Computed properties of BePb2SnTe4 (P2/m)

BePb2SnTe4 was derived from MgPb2SnTe4 (P2/m) by replacing Mg by Be.

The DFT code relaxed the cell in r2SCAN, with the DFT code's soft PAW datasets, plane waves to 500 eV, Gaussian smearing of 0.1 eV. A copy was also relaxed with PBEsol and the machine-learned potential MACE-MPA-0.

Computing times, on virtual CPUs of a shared AMD EPYC server
Method | k-points | One run
r2SCAN | 5×8×5 | 1.7 min on 1 CPU
PBEsol | 5×8×5 | 62 s on 1 CPU
HSE06 | 5×8×5 | 68 s on 8 CPUs
MACE-MPA-0 | n/a | under 1 s on 1 CPU
One run is the wall time to compute the 8-atom cell from scratch, at fixed geometry with those k-points, plus any analysis of its bands, orbitals and charges, which differs between methods.

A machine-learned potential finds that this structure, once disturbed, distorts and gains at least 103 meV per atom. The density of states is a broadened average over interpolated bands, and can be 20% or more from the value at the Fermi level itself.

Monoclinic, P2/m (No. 10), with a = 7.519 Å, b = 4.420 Å, c = 7.693 Å, β = 108.6°
Be 1f (0, 1/2, 1/2)
Sn 1g (1/2, 0, 1/2)
Te 2m (0.227, 0, 0.721), 2n (0.225, 1/2, 0.285)
Pb 1a (0, 0, 0), 1e (1/2, 1/2, 0)

Property | Method and value
Formation energy (eV/atom) | r2SCAN gives −0.203, PBEsol gives −0.155, MACE-MPA-0 gives −0.173
Volume per atom (Å³) | r2SCAN gives 30.30, PBEsol gives 28.95, MACE-MPA-0 gives 31.00
Bulk modulus (GPa) | MACE-MPA-0 gives 31
Density of states at E_F (states/eV per atom) | r2SCAN gives 0.06, PBEsol gives 0.10

It has no band gap in r2SCAN, and the states at the Fermi level are mainly Te p and Pb p. It has none in HSE06 either.

At 0 K, MACE-MPA-0 finds it unstable, with imaginary vibration at the zone centre (down to 268i cm⁻¹).